Relaxed structures: BaBiBS4

In BaBiBS4, one B atom in 6 was replaced by Zn or In. All runs used one cell of 42 atoms, in which the atoms and the lattice relaxed.

BaBiBS4 (P-1), relaxed in r2SCAN:
{"group": "P-1", "cell": {"a": 6.27, "b": 7.675, "c": 8.202, "alpha": 79.53, "beta": 67.61, "gamma": 89.85}, "sites": [["B", "2i", 0.1051, 0.656, 0.7917], ["Ba", "2i", 0.1798, 0.1907, 0.6389], ["Bi", "2i", 0.4559, 0.2418, 0.0967], ["S", "2i", 0.0394, 0.8201, 0.9303], ["S", "2i", 0.1079, 0.4286, 0.2783], ["S", "2i", 0.3399, 0.9544, 0.3207], ["S", "2i", 0.3884, 0.5703, 0.7202]]}

BaBiBS4 (P-1), relaxed in PBEsol:
{"group": "P-1", "cell": {"a": 6.177, "b": 7.518, "c": 7.884, "alpha": 99.87, "beta": 113.0, "gamma": 90.04}, "sites": [["B", "2i", 0.1018, 0.6474, 0.2038], ["Ba", "2i", 0.1846, 0.1937, 0.3701], ["Bi", "2i", 0.4642, 0.244, 0.9343], ["S", "2i", 0.0317, 0.8224, 0.0663], ["S", "2i", 0.1171, 0.4393, 0.727], ["S", "2i", 0.3508, 0.9455, 0.7003], ["S", "2i", 0.3896, 0.5613, 0.2726]]}

BaBiBS4 (P-1), relaxed in r2SCAN+rVV10:
{"group": "P-1", "cell": {"a": 6.254, "b": 7.572, "c": 8.009, "alpha": 100.31, "beta": 112.33, "gamma": 90.11}, "sites": [["B", "2i", 0.1004, 0.6509, 0.2067], ["Ba", "2i", 0.1826, 0.1939, 0.3673], ["Bi", "2i", 0.4832, 0.2423, 0.9201], ["S", "2i", 0.0477, 0.8211, 0.0688], ["S", "2i", 0.1196, 0.4342, 0.7288], ["S", "2i", 0.3462, 0.9486, 0.6911], ["S", "2i", 0.3844, 0.5645, 0.2794]]}

BaBiBS4 (P-1), relaxed in HSE06:
{"group": "P-1", "cell": {"a": 6.251, "b": 7.716, "c": 8.256, "alpha": 79.67, "beta": 67.87, "gamma": 89.99}, "sites": [["B", "2i", 0.1045, 0.6588, 0.7904], ["Ba", "2i", 0.1791, 0.1865, 0.641], ["Bi", "2i", 0.4535, 0.2426, 0.104], ["S", "2i", 0.0399, 0.8206, 0.9293], ["S", "2i", 0.1081, 0.4257, 0.2802], ["S", "2i", 0.3379, 0.9592, 0.3248], ["S", "2i", 0.3875, 0.5737, 0.7177]]}

Zn substituting for B in BaBiBS4 (P-1), 1 in 6, relaxed in r2SCAN:
42
Lattice="1.6491 -6.4746 -7.6466 -5.951 3.1983 -7.5116 7.2601 9.4127 0.0857" pbc="T T T"
S -2.173 -0.132 -14.777
S 2.164 6.321 -13.7
Bi 2.162 2.676 -13.15
B 0.95 -0.257 -12.488
B 0.896 6.128 -12.435
S 0.427 -1.863 -11.877
S 0.228 1.295 -11.888
S 0.348 4.517 -11.855
S -2.724 -1.21 -11.335
S 4.296 4.43 -10.917
S -3.206 1.671 -10.785
Zn 3.668 6.491 -10.296
Bi 2.44 3.435 -9.355
Bi 2.047 9.772 -9.124
Ba -0.956 0.004 -9.009
Ba 6.394 3.009 -9.014
S 2.305 -0.341 -8.945
Ba -1.021 6.241 -8.925
S 2.144 6.076 -8.752
S -0.629 -3.237 -7.948
S -0.785 3.111 -7.856
S -0.568 9.487 -7.844
S 3.696 3.018 -7.173
S 3.435 9.386 -7.051
S 0.738 0.065 -6.221
Ba 3.935 -0.169 -6.094
S 0.605 6.348 -6.073
Ba -3.526 3.135 -6.042
Ba 3.84 6.166 -6.017
Bi 0.662 -3.504 -5.75
Bi 0.514 2.862 -5.703
B -0.521 -0.114 -4.943
S -1.231 1.421 -4.289
S 6.153 4.464 -4.239
S 6.191 7.701 -4.246
S 2.576 1.572 -3.224
S 2.661 4.74 -3.186
S 2.507 7.854 -3.193
B 2.019 -0.016 -2.628
B 1.94 6.286 -2.563
Bi 0.841 3.404 -1.767
S 0.732 -0.18 -1.351

Zn substituting for B in BaBiBS4 (P-1), 1 in 6, relaxed in PBEsol:
42
Lattice="1.5773 -6.3602 -7.4373 -5.7599 3.2051 -7.3743 7.0116 9.3101 0.044" pbc="T T T"
S 2.072 6.323 -13.423
Bi 2.227 2.709 -12.845
B 0.873 -0.159 -12.14
B 0.856 6.17 -12.094
S 0.329 -1.767 -11.544
S 0.206 1.405 -11.532
S 0.32 4.548 -11.523
S -2.623 -1.131 -11.161
S 4.091 4.374 -10.808
S -3.115 1.68 -10.632
Zn 3.521 6.436 -10.189
Bi 2.153 3.483 -9.179
Bi 1.853 9.689 -9.045
Ba 6.118 3.002 -8.862
Ba -0.96 0.056 -8.821
Ba -1.053 6.249 -8.776
S 2.193 -0.29 -8.729
S 2.065 6.113 -8.561
S -0.472 -3.159 -7.845
S -0.638 3.14 -7.779
S -0.616 9.428 -7.726
S 3.469 -3.287 -7.024
S 3.428 3.029 -6.949
S 3.262 9.292 -6.919
S 0.714 0.114 -6.085
Ba -3.357 3.076 -5.963
S 0.573 6.27 -5.973
Ba 3.843 -0.12 -5.935
Ba 3.757 6.142 -5.87
Bi 0.889 -3.466 -5.585
Bi 0.695 2.864 -5.59
B -0.505 -0.044 -4.758
S -1.178 1.5 -4.109
S 5.986 7.652 -4.121
S 5.978 4.51 -4.03
S 2.485 1.584 -3.222
S 2.538 4.647 -3.247
S 2.39 7.786 -3.209
B 1.937 -0.005 -2.619
B 1.848 6.189 -2.611
Bi 0.566 3.376 -1.778
S 0.69 -0.155 -1.305

Zn substituting for B in BaBiBS4 (P-1), 1 in 6, relaxed in r2SCAN+rVV10:
42
Lattice="1.6245 -6.4382 -7.5351 -5.8488 3.2137 -7.4275 7.1155 9.374 0.0646" pbc="T T T"
S 2.109 6.327 -13.535
Bi 2.187 2.684 -12.988
B 0.911 -0.21 -12.292
B 0.865 6.158 -12.238
S 0.39 -1.82 -11.692
S 0.22 1.348 -11.687
S 0.326 4.545 -11.657
S -2.691 -1.177 -11.232
S 4.184 4.404 -10.839
S -3.149 1.69 -10.683
Zn 3.593 6.463 -10.218
Bi 2.292 3.463 -9.248
Bi 1.953 9.753 -9.075
Ba -0.951 0.019 -8.904
Ba 6.252 2.99 -8.931
S 2.257 -0.319 -8.838
Ba -1.047 6.257 -8.838
S 2.098 6.087 -8.642
S -0.522 -3.211 -7.9
S -0.709 3.129 -7.81
S -0.618 9.473 -7.771
S 3.597 -3.326 -7.129
S 3.554 3.022 -7.045
S 3.341 9.348 -6.974
S 0.734 0.098 -6.143
Ba 3.901 -0.146 -6.016
Ba -3.436 3.11 -5.989
S 0.577 6.338 -6.007
Ba 3.798 6.159 -5.928
Bi 0.799 -3.511 -5.671
Bi 0.605 2.856 -5.645
B -0.51 -0.078 -4.845
S -1.202 1.462 -4.197
S 6.084 7.688 -4.18
S 6.061 4.492 -4.129
S 2.526 1.579 -3.221
S 2.592 4.697 -3.208
S 2.457 7.824 -3.21
B 1.984 -0.009 -2.618
B 1.9 6.249 -2.588
Bi 0.688 3.408 -1.771
S 0.714 -0.173 -1.327

Zn substituting for B in BaBiBS4 (P-1), 1 in 6, relaxed in HSE06:
42
Lattice="1.6674 -6.5317 -7.7926 -5.9896 3.1083 -7.549 7.2748 9.349 0.1973" pbc="T T T"
S -2.055 -0.333 -14.986
S 2.182 6.193 -13.756
Bi 2.121 2.517 -13.226
B 0.883 5.939 -12.548
S 0.21 1.126 -12.033
S 0.346 4.316 -11.993
S -2.255 -1.348 -11.502
S -3.269 1.483 -10.857
S 4.392 4.295 -10.941
S 4.025 1.3 -10.791
Zn 3.933 6.396 -10.275
B 3.508 -0.303 -10.215
Bi 2.503 3.375 -9.456
S 2.239 -0.559 -8.965
Ba -0.976 0.003 -8.997
Ba 6.394 2.9 -8.993
Bi 2.006 9.549 -9.041
Ba -0.989 6.126 -8.935
S 2.218 6.146 -8.862
S -0.751 -3.263 -8.003
S -0.798 3.027 -7.863
S -0.583 9.364 -7.774
S 3.659 2.936 -7.239
S 3.426 9.261 -6.998
Ba 3.91 -0.322 -6.152
S 0.717 -0.009 -6.227
Ba -3.561 3.044 -6.135
Ba 3.77 6.058 -6.079
S 0.572 6.231 -6.068
Bi 0.499 -3.485 -5.834
Bi 0.493 2.758 -5.73
B -0.572 -0.188 -4.979
B -0.752 6.112 -4.863
S -1.259 1.35 -4.33
S 6.083 4.324 -4.325
S -1.297 4.504 -4.272
S 6.105 7.569 -4.208
S 2.612 1.5 -3.211
S 2.636 4.741 -3.108
B 2.028 -0.102 -2.658
Bi 0.949 3.274 -1.752
S 0.718 -0.257 -1.4

In substituting for B in BaBiBS4 (P-1), 1 in 6, relaxed in r2SCAN (doubtful: two programs disagree under PBEsol):
42
Lattice="1.6637 -6.6327 -7.7808 -5.8704 3.1224 -7.4999 7.2552 9.5421 0.1574" pbc="T T T"
S 2.153 6.232 -13.801
Bi 2.167 2.497 -13.273
B 0.945 6 -12.467
S 0.251 1.107 -11.998
S 0.391 4.39 -11.925
S -2.956 -1.299 -11.522
S 4.364 4.293 -11.092
S -3.117 1.695 -10.735
B 3.593 -0.281 -10.292
In 4.371 6.36 -9.79
Bi 2.512 3.331 -9.439
Ba 6.422 2.829 -9.199
Bi 2.215 9.898 -9.138
S 2.3 -0.433 -9.044
Ba -0.89 0.036 -9.047
Ba -0.935 6.235 -8.852
S 2.227 5.931 -8.704
S -1.009 -3.177 -8.356
S -0.754 3.094 -7.867
S -0.595 9.47 -7.795
S 3.708 -3.466 -7.343
S 3.816 2.918 -7.295
S 3.539 9.425 -7.046
Ba 3.968 -0.238 -6.26
S 0.795 0 -6.277
Ba -3.481 3.081 -6.035
S 0.648 6.368 -6.033
Ba 3.878 6.179 -5.937
Bi 0.537 2.822 -5.711
Bi 0.884 -3.817 -5.625
B -0.447 -0.211 -4.987
B -0.664 6.191 -4.816
S -1.178 1.33 -4.341
S 6.218 4.42 -4.187
S -1.173 4.567 -4.238
S 6.288 7.728 -4.19
S 2.571 1.684 -3.175
S 2.496 7.903 -3.166
S 2.672 4.799 -3.1
B 2.043 0.087 -2.591
Bi 0.847 3.435 -1.781
S 0.736 -0.112 -1.337

In substituting for B in BaBiBS4 (P-1), 1 in 6, relaxed in PBEsol (doubtful: two programs disagree under PBEsol):
42
Lattice="1.6095 -6.4689 -7.5084 -5.7107 3.169 -7.3495 7.0333 9.416 0.0616" pbc="T T T"
S 2.093 6.33 -13.486
Bi 2.261 2.607 -12.946
B 0.971 -0.258 -12.224
B 0.919 6.133 -12.116
S 0.252 1.293 -11.621
S 0.38 4.509 -11.577
S -2.664 -1.203 -11.292
S 4.218 4.277 -10.925
S -3.083 1.692 -10.607
B 3.439 -0.214 -10.047
In 4.312 6.352 -9.665
Bi 2.257 3.425 -9.244
Ba 6.176 2.894 -8.966
Bi 1.947 9.797 -9.04
Ba -0.92 0.117 -8.868
S 2.187 -0.353 -8.758
Ba -0.95 6.241 -8.76
S 2.18 6.039 -8.539
S -0.832 -3.116 -8.106
S -0.594 3.145 -7.808
S -0.578 9.451 -7.739
S 3.472 -3.364 -7.073
S 3.533 2.971 -7.032
S 3.322 9.347 -6.909
S 0.719 0.033 -6.115
Ba 3.849 -0.152 -6.004
Ba -3.327 3.09 -5.955
S 0.629 6.354 -5.988
Ba 3.786 6.148 -5.81
Bi 0.7 2.82 -5.609
Bi 0.983 -3.636 -5.478
B -0.499 -0.105 -4.785
S -1.152 1.469 -4.164
S -1.107 4.57 -4.149
S 5.998 7.717 -4.083
S 6.048 4.509 -4.007
S 2.469 1.654 -3.183
S 2.373 7.829 -3.174
S 2.552 4.704 -3.137
B 1.943 0.045 -2.609
Bi 0.629 3.4 -1.82
S 0.687 -0.122 -1.304

In substituting for B in BaBiBS4 (P-1), 1 in 6, relaxed in r2SCAN+rVV10:
42
Lattice="1.6473 -6.5457 -7.6159 -5.7868 3.1683 -7.4095 7.1375 9.4863 0.0851" pbc="T T T"
S 2.126 6.323 -13.619
Bi 2.225 2.582 -13.09
B 0.993 -0.313 -12.381
B 0.935 6.113 -12.265
S 0.266 1.241 -11.782
S 0.388 4.5 -11.721
S -2.805 -1.248 -11.363
S 4.282 4.303 -11.003
S -3.101 1.706 -10.659
B 3.532 -0.244 -10.149
In 4.352 6.364 -9.714
Bi 2.391 3.397 -9.324
Ba 6.308 2.884 -9.077
Bi 2.073 9.867 -9.082
Ba -0.898 0.081 -8.953
S 2.258 -0.388 -8.883
Ba -0.942 6.253 -8.813
S 2.206 6.005 -8.627
S -0.9 -3.157 -8.204
S -0.674 3.133 -7.833
S -0.578 9.493 -7.776
S 3.608 -3.407 -7.187
S 3.68 2.974 -7.148
S 3.428 9.405 -6.98
S 0.749 0.032 -6.183
Ba 3.909 -0.17 -6.105
Ba -3.398 3.104 -5.985
S 0.633 6.396 -6.011
Ba 3.834 6.177 -5.864
Bi 0.617 2.838 -5.659
Bi 0.95 -3.721 -5.531
B -0.485 -0.136 -4.876
S -1.163 1.429 -4.244
S -1.133 4.603 -4.184
S 6.142 4.496 -4.095
S 6.124 7.758 -4.146
S 2.521 1.655 -3.191
S 2.438 7.862 -3.179
S 2.608 4.748 -3.13
B 1.996 0.056 -2.605
Bi 0.745 3.415 -1.8
S 0.717 -0.123 -1.322

In substituting for B in BaBiBS4 (P-1), 1 in 6, relaxed in HSE06:
42
Lattice="1.7417 -6.8618 -8.1199 -5.9247 2.9154 -7.5111 7.3106 9.5059 0.4152" pbc="T T T"
S -2.035 -0.842 -15.107
S 2.243 5.767 -13.878
Bi 2.076 2.062 -13.448
B 0.976 5.48 -12.626
S 0.269 0.575 -12.223
S 0.412 3.861 -12.11
S -3.29 -1.389 -11.524
S 4.246 1.076 -11.112
S 4.541 4.128 -11.039
S -3.019 1.623 -10.756
B 3.687 -0.479 -10.457
In 4.392 6.134 -9.673
Bi 2.699 3.029 -9.519
S 2.366 -0.685 -9.251
Ba 6.569 2.454 -9.271
Bi 2.492 9.642 -9.164
Ba -0.796 -0.101 -9.059
Ba -0.918 6.058 -8.681
S 2.253 5.564 -8.628
S -1.061 -3.251 -8.489
S -0.814 2.902 -7.836
S -0.799 9.168 -7.573
S 4.023 2.586 -7.438
S 3.714 9.169 -7.021
Ba 4.067 -0.567 -6.535
S 0.918 -0.173 -6.368
Ba -3.534 2.77 -6.15
Bi 0.737 -4.008 -5.899
Ba 3.873 6.011 -5.904
S 0.647 6.105 -5.888
Bi 0.435 2.669 -5.679
B -0.363 -0.47 -5.153
B -0.71 5.907 -4.735
S -1.194 1.001 -4.474
S 6.215 4.071 -4.325
S -1.283 4.277 -4.227
S 6.426 7.408 -4.141
S 2.672 1.784 -3.111
S 2.751 4.861 -2.915
B 2.12 0.181 -2.573
Bi 0.985 3.39 -1.679
S 0.765 -0.081 -1.406
